Relaxed structures: Rh8Sn

Films of Rh8Sn were cut with (100) or (110) faces. Each has the bulk's composition, and bare surfaces. Indices refer to the conventional cell of the ordered crystal (I4/mmm). On the cubic axes of the simpler crystal in which Rh and Sn aren't told apart, (100) is of the type {110} and (110) is of the type {100}. The in-plane lattice was held at the bulk's, and all atoms relaxed.

Rh8Sn (I4/mmm), relaxed in PBEsol:
{"group": "I4/mmm", "cell": {"a": 8.138, "c": 3.843}, "sites": [["Rh", "8h", 0.1718, 0.1718, 0.5], ["Rh", "8i", 0, 0.3372, 0], ["Sn", "2a", 0, 0, 0]]}

Rh8Sn (I4/mmm), relaxed in r2SCAN+SOC:
{"group": "I4/mmm", "cell": {"a": 8.181, "c": 3.864}, "sites": [["Rh", "8h", 0.1715, 0.1715, 0.5], ["Rh", "8i", 0, 0.3369, 0], ["Sn", "2a", 0, 0, 0]]}

The (100) surface of Rh8Sn (I4/mmm), 8.1 Å film, relaxed in r2SCAN:
18
Lattice="8.1793 0 0 0 3.8627 0 0 0 19.8653" pbc="T T F"
Rh 2.667 0 6.62
Rh 5.512 0 6.62
Rh 0 0 6.725
Sn 4.09 1.931 7.751
Rh 1.315 1.931 7.928
Rh 6.865 1.931 7.928
Rh 0 0 9.274
Rh 2.693 0 9.264
Rh 5.486 0 9.264
Rh 1.396 1.931 10.601
Rh 4.09 1.931 10.592
Rh 6.783 1.931 10.601
Rh 2.775 0 11.938
Rh 5.404 0 11.938
Sn 0 0 12.114
Rh 4.09 1.931 13.141
Rh 1.422 1.931 13.245
Rh 6.757 1.931 13.245

The (100) surface of Rh8Sn (I4/mmm), 8.1 Å film, relaxed in PBEsol:
18
Lattice="8.1385 0 0 0 3.8431 0 0 0 19.8653" pbc="T T F"
Rh 2.642 0 6.636
Rh 5.496 0 6.636
Rh 0 0 6.74
Sn 4.069 1.922 7.75
Rh 1.3 1.922 7.94
Rh 6.838 1.922 7.94
Rh 0 0 9.297
Rh 2.671 0 9.276
Rh 5.468 0 9.276
Rh 1.399 1.922 10.589
Rh 4.069 1.922 10.569
Rh 6.74 1.922 10.589
Rh 2.769 0 11.925
Rh 5.369 0 11.925
Sn 0 0 12.116
Rh 4.069 1.922 13.126
Rh 1.427 1.922 13.229
Rh 6.711 1.922 13.229

The (100) surface of Rh8Sn (I4/mmm), 8.1 Å film, relaxed in r2SCAN+SOC:
18
Lattice="8.1808 0 0 0 3.8644 0 0 0 19.8653" pbc="T T F"
Rh 2.667 0 6.619
Rh 5.514 0 6.619
Rh 0 0 6.723
Sn 4.09 1.932 7.75
Rh 1.313 1.932 7.927
Rh 6.868 1.932 7.927
Rh 0 0 9.278
Rh 2.693 0 9.264
Rh 5.488 0 9.264
Rh 1.398 1.932 10.601
Rh 4.09 1.932 10.587
Rh 6.783 1.932 10.601
Rh 2.777 0 11.938
Rh 5.404 0 11.938
Sn 0 0 12.115
Rh 4.09 1.932 13.142
Rh 1.423 1.932 13.246
Rh 6.757 1.932 13.246

The (110) surface of Rh8Sn (I4/mmm), 11.5 Å film, relaxed in r2SCAN:
18
Lattice="6.0976 -0.0002 0 -1.2234 3.6639 0 0 0 22.7089" pbc="T T F"
Rh 0 0 6.575
Rh 3.625 1.21 6.615
Rh 1.25 2.453 6.615
Rh 1.856 0.62 8.443
Rh 3.019 3.044 8.443
Sn -0.612 1.832 8.485
Rh 0 0 10.437
Rh 3.626 1.211 10.411
Rh 1.248 2.453 10.411
Rh 1.86 0.621 12.298
Rh -0.612 1.832 12.272
Rh 3.014 3.043 12.298
Sn 0 0 14.224
Rh 3.63 1.212 14.266
Rh 1.244 2.452 14.266
Rh 1.861 0.622 16.094
Rh -0.612 1.832 16.134
Rh 3.013 3.042 16.094

The (110) surface of Rh8Sn (I4/mmm), 11.5 Å film, relaxed in PBEsol:
18
Lattice="6.0671 0 0 -1.2172 3.6453 0 0 0 22.7089" pbc="T T F"
Rh 0 0 6.594
Rh 3.606 1.204 6.632
Rh 1.244 2.441 6.632
Rh 1.855 0.62 8.458
Sn -0.609 1.823 8.495
Rh 2.995 3.026 8.458
Rh 0 0 10.445
Rh 3.608 1.205 10.419
Rh 1.242 2.441 10.419
Rh 1.851 0.618 12.29
Rh -0.609 1.823 12.264
Rh 2.999 3.027 12.29
Sn 0 0 14.214
Rh 3.603 1.203 14.251
Rh 1.247 2.442 14.251
Rh 1.853 0.619 16.077
Rh -0.609 1.823 16.115
Rh 2.997 3.027 16.077

The (110) surface of Rh8Sn (I4/mmm), 11.5 Å film, relaxed in r2SCAN+SOC:
18
Lattice="6.0989 -0.0006 0 -1.2239 3.6655 0 0 0 22.7089" pbc="T T F"
Rh 0 0 6.573
Rh 3.626 1.211 6.613
Rh 1.249 2.454 6.613
Rh 1.857 0.62 8.443
Rh 3.018 3.045 8.443
Sn -0.612 1.833 8.482
Rh 0 0 10.437
Rh 3.627 1.211 10.411
Rh 1.248 2.454 10.411
Rh 1.86 0.621 12.298
Rh -0.612 1.833 12.272
Rh 3.015 3.044 12.298
Sn 0 0 14.226
Rh 3.63 1.212 14.266
Rh 1.245 2.453 14.266
Rh 1.861 0.621 16.096
Rh -0.612 1.833 16.136
Rh 3.014 3.043 16.096
